Crystal record: MnRuCo2Si2 (P-3m1)

This crystal was built from MnRuCo2Ge2 (P-3m1; itself made from MnCoGe by substitution) by replacing Ge by Si.

Structure relaxed by PBE in the program GPAW. Relaxed separately: the machine-learned potential PET-OMat-S.

Computing times, on virtual CPUs of a shared server
Method | k-points | One run
PBE (GPAW) | 10×10×7 | 76 s on 8 CPUs
PET-OMat-S | n/a | under 1 s on 1 CPU
One run is the wall time to compute the 6-atom cell from scratch, at fixed geometry with those k-points, plus any analysis of its bands, orbitals and charges, which differs between methods.

The density of states is a broadened average over interpolated bands, and can be 20% or more from the value at the Fermi level itself. The formation energy's elemental references include antiferromagnetic fcc Mn. Bulk MnRuCo2Si2 was computed with parallel spins. At its relaxed geometry under PBE, the lower of two antiparallel starts ends about 40 meV per magnetic atom higher, and no other order was tried.

Trigonal, P-3m1 (No. 164), with a = 3.988 Å, c = 5.150 Å
Mn 1a (0, 0, 0)
Co 2d (2/3, 1/3, 0.178)
Si 2d (1/3, 2/3, 0.291)
Ru 1b (0, 0, 1/2)

At 0 K, PET-OMat-S finds no imaginary vibration in a supercell of 48 atoms.

Property | Method and value
Formation energy (eV/atom) | PBE gives −0.455, PET-OMat-S gives −0.481
Spin moment per atom (μB) | PBE gives 0.83
Volume per atom (Å³) | PBE gives 11.82, PET-OMat-S gives 11.73
Bulk modulus (GPa) | PET-OMat-S gives 206
Density of states at E_F (states/eV per atom) | PBE gives 0.40

It has no band gap in PBE, and the states at the Fermi level are mainly Co d, Ru d and Mn d.